Relaxed structures: Zr4NiSi4

One point defect at a time was put into Zr4NiSi4: Si vacancy (9-fold site); Si vacancy (10-fold site); Zr vacancy (next to 3 Ni, 6 Si and 5 Zr). The perfect cell has 27 atoms. Its lattice was held, and the atoms relaxed.

A neutral Si vacancy (9-fold site) in Zr4NiSi4 (C2/m), 27-atom cell, relaxed in r2SCAN:
26
Lattice="4.9256 -5.6015 0.006 -4.9256 -5.6015 -0.006 2.779 0 -8.1662" pbc="T T T"
Ni -2.127 -5.602 -8.171
Si 2.056 -9.325 -7.012
Si 2.049 -5.602 -6.984
Si 2.056 -1.878 -7.012
Zr -0.064 -7.415 -6.901
Zr 4.871 -5.602 -6.868
Zr -0.064 -3.788 -6.901
Zr 2.823 -7.465 -5.052
Zr -2.152 -5.602 -5.078
Zr 2.823 -3.738 -5.052
Si 0.622 -9.287 -5.028
Si 0.622 -1.916 -5.028
Si 2.111 -5.602 -3.17
Si 2.16 -9.342 -3.143
Zr -0.022 -7.44 -3.102
Zr 4.903 -5.602 -3.109
Zr -0.022 -3.763 -3.102
Si 2.16 -1.861 -3.143
Zr 2.839 -7.466 -1.262
Zr -2.081 -5.602 -1.275
Zr 2.839 -3.737 -1.262
Si 0.716 -9.327 -1.168
Si 0.716 -1.876 -1.168
Si 0.735 -5.602 -1.132
Ni 0.012 -7.469 -0.011
Ni 0.012 -3.734 -0.011

A neutral Si vacancy (9-fold site) in Zr4NiSi4 (C2/m), 27-atom cell, relaxed in PBEsol:
26
Lattice="4.8937 -5.5574 0.0027 -4.8937 -5.5574 -0.0027 2.7664 0 -8.1249" pbc="T T T"
Si 2.042 -9.253 -6.97
Si 2.042 -1.862 -6.97
Zr -0.064 -7.365 -6.865
Si 2.023 -5.557 -6.925
Zr -0.064 -3.749 -6.865
Zr 4.833 -5.557 -6.84
Zr -2.12 -5.557 -5.052
Si 0.611 -9.223 -4.998
Zr 2.804 -7.41 -5.027
Zr 2.804 -3.704 -5.027
Si 0.611 -1.892 -4.998
Si 2.101 -5.557 -3.168
Si 2.162 -9.273 -3.13
Zr -0.016 -7.385 -3.089
Zr 4.872 -5.557 -3.094
Zr -0.016 -3.73 -3.089
Si 2.162 -1.842 -3.13
Zr 2.826 -7.406 -1.258
Zr -2.062 -5.557 -1.257
Zr 2.826 -3.709 -1.258
Si 0.717 -9.251 -1.169
Si 0.717 -1.864 -1.169
Si 0.736 -5.557 -1.141
Ni 0.01 -7.405 -0.004
Ni -4.875 -5.557 -0.003
Ni 0.01 -3.71 -0.004

A neutral Si vacancy (10-fold site) in Zr4NiSi4 (C2/m), 27-atom cell, relaxed in r2SCAN:
26
Lattice="4.9256 -5.6015 0.006 -4.9256 -5.6015 -0.006 2.779 0 -8.1662" pbc="T T T"
Ni -2.149 -5.602 -8.147
Si 2.06 -9.314 -7.009
Si 2.06 -1.889 -7.009
Zr -0.053 -7.491 -6.892
Zr 4.839 -5.602 -6.913
Zr -0.053 -3.712 -6.892
Zr -2.115 -5.602 -5.064
Si 0.677 -5.602 -5.076
Si 0.613 -9.348 -5.028
Zr 2.8 -7.489 -5.045
Zr 2.8 -3.714 -5.045
Si 0.613 -1.855 -5.028
Si 2.156 -9.354 -3.137
Zr -0.032 -7.458 -3.11
Si 2.128 -5.602 -3.143
Zr 4.889 -5.602 -3.108
Zr -0.032 -3.745 -3.11
Si 2.156 -1.849 -3.137
Zr 2.839 -7.471 -1.276
Zr 2.839 -3.732 -1.276
Si 0.727 -9.338 -1.157
Zr -2.056 -5.602 -1.229
Si 0.727 -1.865 -1.157
Si 0.699 -5.602 -1.114
Ni 0.006 -7.479 -0.032
Ni 0.006 -3.724 -0.032

A neutral Si vacancy (10-fold site) in Zr4NiSi4 (C2/m), 27-atom cell, relaxed in PBEsol:
26
Lattice="4.8937 -5.5574 0.0027 -4.8937 -5.5574 -0.0027 2.7664 0 -8.1249" pbc="T T T"
Ni -2.127 -5.557 -8.106
Si 2.046 -9.244 -6.967
Si 2.046 -1.87 -6.967
Zr -0.047 -7.427 -6.861
Zr 4.796 -5.557 -6.881
Zr -0.047 -3.688 -6.861
Si 0.668 -5.557 -5.052
Si 0.602 -9.274 -5
Zr 2.782 -7.428 -5.028
Zr -2.096 -5.557 -5.037
Zr 2.782 -3.687 -5.028
Si 0.602 -1.84 -5
Si 2.155 -9.28 -3.123
Zr -0.026 -7.398 -3.094
Si 2.131 -5.557 -3.135
Zr 4.864 -5.557 -3.092
Zr -0.026 -3.716 -3.094
Si 2.155 -1.835 -3.123
Zr 2.826 -7.409 -1.269
Zr 2.826 -3.706 -1.269
Si 0.725 -9.255 -1.153
Zr -2.037 -5.557 -1.211
Si 0.725 -1.859 -1.153
Si 0.704 -5.557 -1.126
Ni -0.003 -7.403 -0.016
Ni -0.003 -3.712 -0.016

A neutral Zr vacancy (next to 3 Ni, 6 Si and 5 Zr) in Zr4NiSi4 (C2/m), 27-atom cell, relaxed in r2SCAN:
26
Lattice="4.9256 -5.6015 0.006 -4.9256 -5.6015 -0.006 2.779 0 -8.1662" pbc="T T T"
Ni 2.838 -7.482 -8.127
Ni 2.838 -3.721 -8.127
Si 2.053 -5.602 -7.057
Si 2.058 -9.335 -7.017
Si 2.058 -1.868 -7.017
Zr -0.034 -7.422 -6.939
Zr 4.851 -5.602 -6.884
Zr -0.034 -3.781 -6.939
Zr 2.81 -7.461 -5.06
Zr -2.121 -5.602 -5.063
Zr 2.81 -3.742 -5.06
Si 0.636 -9.31 -5.024
Si 0.629 -5.602 -5.034
Si 0.636 -1.893 -5.024
Si 2.155 -9.389 -3.092
Zr -0.024 -7.461 -3.126
Si 2.145 -5.602 -3.132
Zr 4.891 -5.602 -3.104
Zr -0.024 -3.742 -3.126
Si 2.155 -1.814 -3.092
Zr 2.816 -7.446 -1.269
Zr 2.816 -3.757 -1.269
Si 0.714 -9.341 -1.153
Si 0.644 -5.602 -1.157
Si 0.714 -1.862 -1.153
Ni 4.892 -5.602 -0.008

A neutral Zr vacancy (next to 3 Ni, 6 Si and 5 Zr) in Zr4NiSi4 (C2/m), 27-atom cell, relaxed in PBEsol:
26
Lattice="4.8937 -5.5574 0.0027 -4.8937 -5.5574 -0.0027 2.7664 0 -8.1249" pbc="T T T"
Ni 2.826 -7.425 -8.088
Ni 2.826 -3.69 -8.088
Si 2.042 -9.262 -6.972
Si 2.037 -5.557 -7.017
Si 2.042 -1.853 -6.972
Zr -0.038 -7.37 -6.901
Zr 4.817 -5.557 -6.857
Zr -0.038 -3.744 -6.901
Si 0.627 -9.242 -4.993
Zr 2.793 -7.405 -5.033
Zr -2.103 -5.557 -5.04
Si 0.62 -5.557 -5.008
Zr 2.793 -3.71 -5.033
Si 0.627 -1.873 -4.993
Si 2.162 -9.327 -3.075
Zr -0.014 -7.409 -3.111
Si 2.14 -5.557 -3.119
Zr 4.857 -5.557 -3.093
Zr -0.014 -3.706 -3.111
Si 2.162 -1.788 -3.075
Zr 2.805 -7.389 -1.262
Zr 2.805 -3.726 -1.262
Si 0.718 -9.273 -1.154
Si 0.639 -5.557 -1.162
Si 0.718 -1.842 -1.154
Ni 4.852 -5.557 -0.009
